Relaxed structures: Ta2W3Mo4

In Ta2W3Mo4, one Mo atom in 16 (next to 1 Mo, 3 Ta and 4 W) was replaced by V, Fe or Hf. All runs used one cell of 36 atoms, in which the atoms and the lattice relaxed.

V substituting for Mo (next to 1 Mo, 3 Ta and 4 W) in Ta2W3Mo4 (P-3m1), 1 in 16, relaxed in PBEsol:
{"group": "P3m1", "cell": {"a": 8.921, "c": 8.255}, "sites": [["Mo", "1a", 0, 0, 0.3388], ["Mo", "1b", "1/3", "2/3", 0.8877], ["Mo", "1c", "2/3", "1/3", 0.1118], ["Mo", "3d", 0.0002, 0.5001, 0.3373], ["Mo", "3d", 0.0002, 0.5001, 0.6629], ["Mo", "3d", 0.1667, 0.3335, 0.1117], ["Mo", "3d", 0.3323, 0.1662, 0.8876], ["Ta", "1b", "1/3", "2/3", 0.2214], ["Ta", "1c", "2/3", "1/3", 0.7789], ["Ta", "3d", 0.1659, 0.3318, 0.7783], ["Ta", "3d", 0.3332, 0.1666, 0.2214], ["V", "1a", 0, 0, 0.6606], ["W", "1a", 0, 0, 0.999], ["W", "1b", "1/3", "2/3", 0.5599], ["W", "1c", "2/3", "1/3", 0.4407], ["W", "3d", 0.166, 0.332, 0.441], ["W", "3d", 0.3322, 0.1661, 0.5604], ["W", "3d", 0.5, 0, 0.9999]]}

V substituting for Mo (next to 1 Mo, 3 Ta and 4 W) in Ta2W3Mo4 (P-3m1), 1 in 16, relaxed in r2SCAN:
{"group": "P3m1", "cell": {"a": 8.967, "c": 8.312}, "sites": [["Mo", "1a", 0, 0, 0.339], ["Mo", "1b", "1/3", "2/3", 0.8877], ["Mo", "1c", "2/3", "1/3", 0.1119], ["Mo", "3d", 0.0001, 0.5001, 0.3375], ["Mo", "3d", 0.0002, 0.5001, 0.6626], ["Mo", "3d", 0.1668, 0.3335, 0.1118], ["Mo", "3d", 0.3323, 0.1661, 0.8875], ["Ta", "1b", "1/3", "2/3", 0.2215], ["Ta", "1c", "2/3", "1/3", 0.7788], ["Ta", "3d", 0.166, 0.3319, 0.7783], ["Ta", "3d", 0.3332, 0.1666, 0.2214], ["V", "1a", 0, 0, 0.6601], ["W", "1a", 0, 0, 0.999], ["W", "1b", "1/3", "2/3", 0.5603], ["W", "1c", "2/3", "1/3", 0.4403], ["W", "3d", 0, 0.5, 0], ["W", "3d", 0.166, 0.3319, 0.4408], ["W", "3d", 0.3323, 0.1661, 0.5607]]}

Fe substituting for Mo (next to 1 Mo, 3 Ta and 4 W) in Ta2W3Mo4 (P-3m1), 1 in 16, spin-polarized, relaxed in PBEsol:
{"group": "P3m1", "cell": {"a": 8.907, "c": 8.253}, "sites": [["Fe", "1a", 0, 0, 0.6647], ["Mo", "1a", 0, 0, 0.341], ["Mo", "1b", "1/3", "2/3", 0.111], ["Mo", "1c", "2/3", "1/3", 0.8887], ["Mo", "3d", 0.1659, 0.3317, 0.8869], ["Mo", "3d", 0.3323, 0.1662, 0.1116], ["Mo", "3d", 0.5, 0.0001, 0.3372], ["Mo", "3d", 0.5002, 0.0005, 0.6627], ["Ta", "1b", "1/3", "2/3", 0.7783], ["Ta", "1c", "2/3", "1/3", 0.2228], ["Ta", "3d", 0.1661, 0.3323, 0.2211], ["Ta", "3d", 0.3297, 0.1648, 0.7773], ["W", "1a", 0, 0, 0.9982], ["W", "1b", "1/3", "2/3", 0.4397], ["W", "1c", "2/3", "1/3", 0.5609], ["W", "3d", 0.166, 0.332, 0.5605], ["W", "3d", 0.3309, 0.1654, 0.4417], ["W", "3d", 0.5005, 0.0011, 0.9991]]}

Fe substituting for Mo (next to 1 Mo, 3 Ta and 4 W) in Ta2W3Mo4 (P-3m1), 1 in 16, spin-polarized, relaxed in r2SCAN (doubtful):
{"group": "P3m1", "cell": {"a": 8.957, "c": 8.321}, "sites": [["Fe", "1a", 0, 0, 0.6631], ["Mo", "1a", 0, 0, 0.3408], ["Mo", "1b", "1/3", "2/3", 0.8888], ["Mo", "1c", "2/3", "1/3", 0.1114], ["Mo", "3d", 0.0001, 0.5001, 0.3376], ["Mo", "3d", 0.0005, 0.5002, 0.6623], ["Mo", "3d", 0.1663, 0.3327, 0.1118], ["Mo", "3d", 0.3321, 0.1661, 0.887], ["Ta", "1b", "1/3", "2/3", 0.2227], ["Ta", "1c", "2/3", "1/3", 0.7786], ["Ta", "3d", 0.1652, 0.3304, 0.7774], ["Ta", "3d", 0.3324, 0.1662, 0.2211], ["W", "1a", 0, 0, 0.9977], ["W", "1b", "1/3", "2/3", 0.5613], ["W", "1c", "2/3", "1/3", 0.4391], ["W", "3d", 0.001, 0.5005, 0.9994], ["W", "3d", 0.1655, 0.331, 0.4411], ["W", "3d", 0.3324, 0.1662, 0.561]]}

Hf substituting for Mo (next to 1 Mo, 3 Ta and 4 W) in Ta2W3Mo4 (P-3m1), 1 in 16, relaxed in PBEsol:
{"group": "P3m1", "cell": {"a": 8.958, "c": 8.279}, "sites": [["Hf", "1a", 0, 0, 0.3388], ["Mo", "1a", 0, 0, 0.6683], ["Mo", "1b", "1/3", "2/3", 0.1121], ["Mo", "1c", "2/3", "1/3", 0.8879], ["Mo", "3d", 0, 0.5, 0.3371], ["Mo", "3d", 0.001, 0.5005, 0.6638], ["Mo", "3d", 0.1674, 0.3348, 0.8885], ["Mo", "3d", 0.3338, 0.1669, 0.1115], ["Ta", "1b", "1/3", "2/3", 0.7788], ["Ta", "1c", "2/3", "1/3", 0.2193], ["Ta", "3d", 0.1693, 0.3387, 0.2194], ["Ta", "3d", 0.3343, 0.1671, 0.7786], ["W", "1a", 0, 0, 0.9952], ["W", "1b", "1/3", "2/3", 0.4415], ["W", "1c", "2/3", "1/3", 0.5593], ["W", "3d", 0.1667, 0.3334, 0.5603], ["W", "3d", 0.3398, 0.1699, 0.4418], ["W", "3d", 0.5005, 0.0009, 0.9987]]}

Hf substituting for Mo (next to 1 Mo, 3 Ta and 4 W) in Ta2W3Mo4 (P-3m1), 1 in 16, relaxed in r2SCAN:
{"group": "P3m1", "cell": {"a": 9.007, "c": 8.33}, "sites": [["Hf", "1a", 0, 0, 0.6606], ["Mo", "1a", 0, 0, 0.3315], ["Mo", "1b", "1/3", "2/3", 0.8879], ["Mo", "1c", "2/3", "1/3", 0.1122], ["Mo", "3d", 0, 0.5, 0.6627], ["Mo", "3d", 0.001, 0.5005, 0.3364], ["Mo", "3d", 0.1674, 0.3349, 0.1115], ["Mo", "3d", 0.3335, 0.1668, 0.8884], ["Ta", "1b", "1/3", "2/3", 0.2214], ["Ta", "1c", "2/3", "1/3", 0.7809], ["Ta", "3d", 0.1696, 0.3391, 0.7806], ["Ta", "3d", 0.3343, 0.1672, 0.2215], ["W", "1a", 0, 0, 0.0051], ["W", "1b", "1/3", "2/3", 0.5587], ["W", "1c", "2/3", "1/3", 0.4406], ["W", "3d", 0.1666, 0.3332, 0.4395], ["W", "3d", 0.3403, 0.1702, 0.5584], ["W", "3d", 0.5005, 0.0009, 0.0013]]}
